MgPtCuPb (F-43m)

This crystal was modelled from MgPtCuIn (F-43m) by replacing In by Pb.

How was it computed?
Our DFT code relaxed the cell in r2SCAN, with our DFT code's soft PAW datasets, plane waves to 500 eV, Gaussian smearing of 0.1 eV. That geometry also served for RPA@r2SCAN (VASP). A copy was also relaxed with the hybrid HSE06 (our DFT code) and PBEsol+SOC (our DFT code).

Computing times, on virtual CPUs of a shared AMD EPYC server
Method | k-points | One run
r2SCAN (our DFT code) | 10×10×10 | 44 s on 1 CPU
r2SCAN (VASP) | 10×10×10 | not given
PBEsol+SOC (our DFT code) | 10×10×10 | 36 s on 1 CPU
MS2 (GPAW) | 10×10×10 | not given
HSE06 (our DFT code) | 8×8×8 | 41 s on 4 CPUs
RPA@r2SCAN (VASP) | n/a | not given
One run is the wall time to compute the 4-atom cell from scratch, at fixed geometry with those k-points, plus any analysis of its bands, orbitals and charges, which differs between methods. The RPA's time for a cell covers about twenty starts of its program, on the primitive cell and several k-meshes, which count as one run.

A machine-learned potential finds that this structure, once disturbed, distorts and gains at least 22 meV per atom. The RPA's numerical error is about 5 meV per atom in a crystal with a clear gap and 15 in one without, or at times three times that, so it doesn't resolve smaller differences. The Fermi velocity is from interpolated bands, which at times puts it 10 to 20% too low. HSE06 tends to make a metal's bands too wide and its moments too large, so a GGA is often nearer to measurement. The density of states is a broadened average over interpolated bands, and can be 20% or more from the value at the Fermi level itself.

What does the calculation predict?
Property | Method and value
Formation energy (eV/atom) | r2SCAN gives −0.194, HSE06 gives −0.312, PBEsol+SOC gives −0.121, RPA@r2SCAN gives −0.234
Volume per atom (Å³) | r2SCAN gives 17.67, HSE06 gives 17.72, PBEsol+SOC gives 17.32
Bulk modulus (GPa) | HSE06 gives 93
Density of states at E_F (states/eV per atom) | r2SCAN gives 0.27, HSE06 gives 0.22, PBEsol+SOC gives 0.30
Shear modulus (GPa) | HSE06 gives 13
Highest phonon at Γ (cm⁻¹) | r2SCAN gives 215, HSE06 gives 217, PBEsol+SOC gives 223
Mean Fermi velocity (10⁵ m/s) | r2SCAN gives 8.9, HSE06 gives 11.3, PBEsol+SOC gives 8.0

It has no band gap in r2SCAN. It has none in HSE06 either.

What is known of its stability?
At 0 K, r2SCAN finds no imaginary vibration at the zone centre, though PBEsol in the program VASP finds almost no stiffness against one strain.

Where are the atoms?
Cubic, F-43m (No. 216), with a = 6.563 Å
Mg 4a (0, 0, 0)
Cu 4d (1/4, 1/4, 3/4)
Pb 4b (0, 0, 1/2)
Pt 4c (1/4, 1/4, 1/4)